Relaxed structures: Fe3CoPtNi

The amount of Al in Fe3CoPtNi was varied, by putting it in place of one Fe atom (next to 4 Co, 4 Fe and 4 Pt) in cells of 24 and 12 atoms. In each cell the atoms and the lattice relaxed.

Fe3CoPtNi (P4mm), spin-polarized, relaxed in r2SCAN (VASP):
{"group": "P4mm", "cell": {"a": 2.729, "c": 9.893}, "sites": [["Co", "1b", 0.5, 0.5, 0.5129], ["Fe", "1a", 0, 0, 0.3576], ["Fe", "1a", 0, 0, 0.6602], ["Fe", "1a", 0, 0, 0.9832], ["Ni", "1b", 0.5, 0.5, 0.8137], ["Pt", "1b", 0.5, 0.5, 0.1725]]}

Al substituting for Fe (next to 4 Co, 4 Fe and 4 Pt) in Fe3CoPtNi (P4mm), 8.33% Al, spin-polarized, relaxed in PBEsol (VASP):
{"group": "I4mm", "cell": {"a": 5.313, "c": 20.098}, "sites": [["Al", "2a", 0, 0, 0.174], ["Co", "8c", 0.2499, 0.2499, 0.7561], ["Fe", "2a", 0, 0, 0.3302], ["Fe", "2a", 0, 0, 0.4916], ["Fe", "2a", 0, 0, 0.6782], ["Fe", "2a", 0, 0, 0.8299], ["Fe", "2a", 0, 0, 0.9915], ["Fe", "4b", 0, 0.5, 0.1793], ["Fe", "4b", 0, 0.5, 0.3309], ["Fe", "4b", 0, 0.5, 0.4911], ["Ni", "8c", 0.2498, 0.2498, 0.41], ["Pt", "8c", 0.2488, 0.2488, 0.5844]]}

Al substituting for Fe (next to 4 Co, 4 Fe and 4 Pt) in Fe3CoPtNi (P4mm), 16.7% Al, spin-polarized, relaxed in PBEsol (VASP):
12
Lattice="-2.6736 2.6736 0 -2.6736 -2.6736 0 2.6736 0 9.9864" pbc="T T T"
Pt -1.337 -1.337 1.69
Pt -1.337 1.337 1.69
Al 0 0 3.484
Fe -2.674 0 3.615
Co -1.337 -1.337 5.11
Co -1.337 1.337 5.11
Fe -2.674 0 6.62
Fe 0 0 6.59
Ni -1.337 -1.337 8.189
Ni -1.337 1.337 8.189
Fe -2.674 0 9.823
Fe 0 0 9.795

Al substituting for Fe (next to 4 Co, 4 Fe and 4 Pt) in Fe3CoPtNi (P4mm), 16.7% Al, spin-polarized, relaxed in r2SCAN (VASP):
12
Lattice="-2.7691 2.7691 0 -2.7691 -2.7691 0 2.7691 0 9.6794" pbc="T T T"
Pt -1.385 -1.385 1.703
Pt -1.385 1.385 1.703
Al 0 0 3.382
Fe -2.769 0 3.525
Co -1.385 -1.385 4.963
Co -1.385 1.385 4.963
Fe -2.769 0 6.413
Fe 0 0 6.385
Ni -1.385 -1.385 7.853
Ni -1.385 1.385 7.853
Fe -2.769 0 9.514
Fe 0 0 9.499
